Trigonal Ge3Sn11 from first principles

This crystal was built from Ge3Si11 (R3m; itself made from Si by substitution) by replacing Si by Sn.

We optimised the atoms and lattice with plane-wave r2SCAN in our DFT code, keeping the symmetry.

Computing times, on virtual CPUs of a shared AMD EPYC server
Method | k-points | One run
r2SCAN (our DFT code) | 8×8×8 | 5 min on 2 CPUs
r2SCAN (VASP) | 8×8×8 | not given
r2SCAN (our DFT code, second run) | 8×8×8 | 2.5 min on 2 CPUs
HSE06 (our DFT code) | 4×4×4 | 90 s on 8 CPUs
HSEsol+SOC (our DFT code) | 4×4×4 | 7.5 min on 16 CPUs
One run is the wall time to compute the 14-atom cell from scratch, at fixed geometry with those k-points, plus any analysis of its bands, orbitals and charges, which differs between methods.

The density of states is a broadened average over interpolated bands, and can be 20% or more from the value at the Fermi level itself.

Property | r2SCAN
Formation energy (eV/atom) | 0.040
Volume per atom (Å³) | 32.58
Density of states within 0.4 eV of E_F (states/eV per atom) | 0.08

It has no band gap in r2SCAN, and the states at the Fermi level are mainly Sn p.

In r2SCAN it is unstable against its elements.

Trigonal, R3m (No. 160, hexagonal axes), with a = 4.517 Å, c = 77.436 Å
Sn 3a (0, 0, 0.0362), 3a (0, 0, 0.3564), 3a (0, 0, 0.0729), 3a (0, 0, 0.4640), 3a (0, 0, 0.7842), 3a (0, 0, 0.5007), 3a (0, 0, 0.8919), 3a (0, 0, 0.2121), 3a (0, 0, 0.6083), 3a (0, 0, 0.9285), 3a (0, 0, 0.6450)
Ge 3a (0, 0, 0.7499), 3a (0, 0, 0.1778), 3a (0, 0, 0.3221)